Relaxed structures: Si2CGe

One point defect at a time was put into Si2CGe: C vacancy (site 1 of 2); Si vacancy (next to 3 C); Ge vacancy (site 1 of 2). The perfect cell has 32 atoms. Its lattice was held, and the atoms relaxed.

A neutral C vacancy (site 1 of 2) in Si2CGe (P3m1), 32-atom cell, relaxed in PBE (VASP):
{"group": "P3m1", "cell": {"a": 6.961, "c": 11.814}, "sites": [["C", "1a", 0, 0, 0.531], ["C", "3d", 0.3398, 0.1699, 0.7381], ["C", "3d", 0.5024, 0.0047, 0.5288], ["Ge", "1a", 0, 0, 0.9861], ["Ge", "1c", "2/3", "1/3", 0.2786], ["Ge", "3d", 0.0703, 0.5352, 0.9804], ["Ge", "3d", 0.17, 0.3399, 0.2798], ["Si", "1a", 0, 0, 0.1878], ["Si", "1a", 0, 0, 0.6921], ["Si", "1b", "1/3", "2/3", 0.7706], ["Si", "1c", "2/3", "1/3", 0.4791], ["Si", "3d", 0.167, 0.334, 0.4843], ["Si", "3d", 0.3492, 0.1746, 0.9002], ["Si", "3d", 0.5022, 0.0045, 0.1818], ["Si", "3d", 0.5108, 0.0216, 0.6907]]}

A neutral Si vacancy (next to 3 C) in Si2CGe (P3m1), 32-atom cell, relaxed in PBE (VASP):
{"group": "P3m1", "cell": {"a": 6.961, "c": 11.814}, "sites": [["C", "1b", "1/3", "2/3", 0.5153], ["C", "1c", "2/3", "1/3", 0.7291], ["C", "3d", 0.1661, 0.3322, 0.723], ["C", "3d", 0.3487, 0.1744, 0.5154], ["Ge", "1a", 0, 0, 0.4406], ["Ge", "1b", "1/3", "2/3", 0.9784], ["Ge", "3d", 0.3334, 0.1667, 0.9895], ["Ge", "3d", 0.5083, 0.0165, 0.262], ["Si", "1b", "1/3", "2/3", 0.1794], ["Si", "1b", "1/3", "2/3", 0.6747], ["Si", "1c", "2/3", "1/3", 0.8902], ["Si", "3d", 0.1623, 0.3246, 0.884], ["Si", "3d", 0.2421, 0.1211, 0.1911], ["Si", "3d", 0.3335, 0.1668, 0.674], ["Si", "3d", 0.5038, 0.0077, 0.4682]]}

A neutral Ge vacancy (site 1 of 2) in Si2CGe (P3m1), 32-atom cell, relaxed in PBE (VASP):
31
Lattice="6.9609 0 0 -3.4805 6.0283 0 0 0 11.8139" pbc="T T T"
Ge -0.056 2.037 0.21
Si 3.38 1.912 2.226
Si 1.596 5.102 2.182
Si -1.71 5.153 2.226
Si 1.324 1.24 3.12
Ge 5.526 1.236 3.111
Ge -0.052 3.632 3.111
Ge 3.428 4.045 3.123
Si 1.663 1.045 5.506
Si 5.167 1.042 5.535
Si -0.063 4.041 5.535
Si 3.415 4.052 5.549
C -0.065 2.042 6.149
C 3.415 2.048 6.123
C -1.81 5.055 6.123
C 1.682 5.053 6.133
Si -0.062 2.041 8.023
Si 3.414 2.042 8.026
Si -1.806 5.058 8.026
Si 1.678 5.055 8.032
C 3.415 0.034 8.599
C 6.9 0.041 8.609
C 1.67 3.04 8.609
C 5.163 3.043 8.614
Si 3.412 0.035 10.512
Si -0.057 0.186 10.519
Si -1.671 2.97 10.531
Si 1.547 2.964 10.519
Ge 3.415 2.082 11.644
Ge -1.84 5.037 11.644
Ge 1.716 5.033 11.613
